Relaxed structures: Cs2ClI

Films of Cs2ClI were cut with (10-10) or (11-20) faces. Each has the bulk's composition, and bare surfaces. Indices refer to the conventional cell of the ordered crystal (R-3m). The in-plane lattice was held at the bulk's, and all atoms relaxed.

The (10-10) surface of Cs2ClI (R-3m), 10.1 Å film, relaxed in LDA (VASP):
28
Lattice="4.9901 0 0 0 24.7931 0 0 0 21.6431" pbc="T T F"
Cs 2.495 15.394 6.04
I 2.495 22.5 6.689
Cl 2.495 7.643 7.178
Cl 0 17.002 7.235
Cs 2.495 1.372 7.285
Cs 0 9.497 7.658
I 2.495 12.429 8.035
Cs 2.495 19.098 8.497
I 0 3.431 8.677
Cs 0 23.624 9.006
Cs 0 14.624 9.699
Cs 2.495 6.101 9.911
Cl 2.495 0.065 10.745
Cl 0 8.264 10.822
I 0 20.661 10.822
Cl 2.495 16.464 10.898
Cs 2.495 10.427 11.732
Cs 0 1.905 11.944
Cs 0 17.698 12.637
I 0 13.098 12.966
Cs 2.495 22.224 13.146
I 2.495 4.099 13.608
Cs 0 7.032 13.985
Cs 2.495 15.156 14.358
Cl 0 24.32 14.408
Cl 2.495 8.886 14.465
I 2.495 18.821 14.954
Cs 2.495 1.134 15.603

The (11-20) surface of Cs2ClI (R-3m), 10.0 Å film, relaxed in LDA (VASP):
16
Lattice="8.7521 -0.0001 0 -2.8451 8.1614 0 0 0 20.4852" pbc="T T F"
I 4.376 0 6.415
Cs 1.178 2.026 6.539
Cs 4.729 6.135 6.539
Cl -1.423 4.081 6.803
Cl 0 0 8.892
I 2.954 4.081 8.883
Cs 6.05 2.043 8.997
Cs -0.143 6.118 8.997
Cs 1.279 2.038 11.489
Cs 4.628 6.124 11.489
I 4.376 0 11.602
Cl -1.423 4.081 11.593
Cl 0 0 13.682
Cs 6.151 2.055 13.946
Cs -0.244 6.107 13.946
I 2.954 4.081 14.07
